Crystal record: Sr8CuN4 (R-3m)

This crystal was modelled from Sr8AuN4 (R-3m) by replacing Au by Cu.

Method
VASP relaxed the cell in r2SCAN, with PBE PAW potentials (N, Cu, Sr_sv), a 520 eV cutoff, Gaussian smearing of 0.1 eV. A copy was also relaxed with PBEsol (VASP), the machine-learned potential PET-OMAD-S and N12 (VASP).

Computing times, on virtual CPUs of a shared Intel Xeon server
Method | k-points | One run
r2SCAN (VASP) | 5×5×5 | 4.1 min on 16 CPUs
PBEsol (VASP) | 5×5×5 | 3.2 min on 4 CPUs
N12 (VASP) | 5×5×5 | 1.9 min on 16 CPUs
PET-OMAD-S | n/a | under 1 s on 1 CPU
One run is the wall time to compute the 13-atom cell from scratch, at fixed geometry with those k-points, plus any analysis of its bands, orbitals and charges, which differs between methods.

N12 is a nonseparable gradient functional of the Minnesota family, fitted to molecules and solids. The density of states is a broadened average over interpolated bands, and can be 20% or more from the value at the Fermi level itself.

Properties
Property | Method and value
Formation energy (eV/atom) | r2SCAN gives −0.598, PBEsol gives −0.532, PET-OMAD-S gives −0.517, N12 gives −0.243
Volume per atom (Å³) | r2SCAN gives 28.35, PBEsol gives 27.34, PET-OMAD-S gives 27.20, N12 gives 27.64
Bulk modulus (GPa) | PET-OMAD-S gives 26
Density of states within 0.4 eV of E_F (states/eV per atom) | r2SCAN gives 0.25, PBEsol gives 0.29, N12 gives 0.29

It has no band gap in r2SCAN, and the states at the Fermi level are mainly Sr d, N p and Sr p.

Stability
At 0 K, PET-OMAD-S finds no imaginary vibration at the zone centre.

Structure
The crystal is trigonal (R-3m). Its primitive cell in POSCAR format:
Sr8CuN4
1.0
3.8533 7.1649 2.2247
0 7.1649 -4.4495
-3.8533 7.1649 2.2247
N Sr Cu
4 8 1
Direct
0.5 0.5 0.5
0 0 0.5
0.5 0 0
0 0.5 0
0.2296 0.2296 0.2296
0.7704 0.7704 0.7704
0.7304 0.2299 0.7304
0.2696 0.7701 0.2696
0.7304 0.7304 0.2299
0.2696 0.2696 0.7701
0.2299 0.7304 0.7304
0.7701 0.2696 0.2696
0 0 0